Tetragonal Ti5Fe4Rh from first principles

The starting structure is a calculated one from the Alexandria database (agm003638751).

How was it computed?
r2SCAN: meta-GGA DFT (our DFT code), gave the structure
PBEsol: plane-wave DFT (our DFT code), relaxed for itself
LDA+SOC: plane-wave DFT (VASP), at the r2SCAN geometry

Computing times, on virtual CPUs of a shared AMD EPYC server
Method | k-points | One run
r2SCAN (our DFT code) | 10×10×2 | 2.2 min on 1 CPU
r2SCAN (VASP) | 10×10×2 | not given
PBEsol (our DFT code) | 10×10×2 | 80 s on 1 CPU
LDA+SOC (VASP) | 10×10×2 | not given
r2SCAN+rVV10 (our DFT code) | 10×10×2 | 95 s on 1 CPU
TM (VASP) | 10×10×2 | not given
PBEsol+DMFT (w2dynamics) | 12×12×2 | not given
One run is the wall time to compute the 10-atom cell from scratch, at fixed geometry with those k-points, plus any analysis of its bands, orbitals and charges, which differs between methods. DMFT's k-points and times are for primitive cells, which can have fewer atoms, and one run covers its bands and all the iterations of its loop.

r2SCAN tends to overstate a metal's moments. The density of states is a broadened average over interpolated bands, and can be 20% or more from the value at the Fermi level itself. The spins were started parallel, and another order may lie lower.

Where are the atoms?
data_Ti5Fe4Rh
_symmetry_space_group_name_H-M 'P4/mmm'
_symmetry_Int_Tables_number 123
_cell_length_a 2.997
_cell_length_b 2.997
_cell_length_c 15.118
_cell_angle_alpha 90
_cell_angle_beta 90
_cell_angle_gamma 90
loop_
_atom_site_label
_atom_site_fract_x
_atom_site_fract_y
_atom_site_fract_z
Ti1 0 0 0
Ti2 0 0 0.1967
Ti3 0 0 0.3915
Fe1 0.5 0.5 0.0994
Fe2 0.5 0.5 0.299
Rh1 0.5 0.5 0.5

What does the calculation predict?
Property | Method and value
Formation energy (eV/atom) | PBEsol gives −0.526
Spin moment per atom (μB) | PBEsol gives 0.03, LDA+SOC gives 0.04
Volume per atom (Å³) | PBEsol gives 12.81
Bulk modulus (GPa) | PBEsol gives 207
Density of states at E_F (states/eV per atom) | PBEsol gives 0.67, LDA+SOC gives 0.77
Shear modulus (GPa) | PBEsol gives 82

The machine-learned potential SevenNet-0 disagrees on the shear modulus, giving 21 GPa. The hybrid HSE06 in our DFT code has no result, as its electronic state failed the program's own checks. The hybrid HSEsol in our DFT code has no result, as its electronic state failed the program's own checks. Dynamical mean-field theory (PBEsol+DMFT in w2dynamics; U = 6.6 eV and J = 0.82 eV on Fe d; U = 4.5 eV and J = 0.67 eV on Rh d; U = 3.7 eV and J = 0.57 eV on Ti d) describes the paramagnet at 600 K. Such results depend on U and J. The paramagnet is a Fermi liquid. It has a mass enhancement of 1.4 and no large unscreened d moment.

What is known of its stability?
At 0 K, PBEsol finds no imaginary vibration at the zone centre.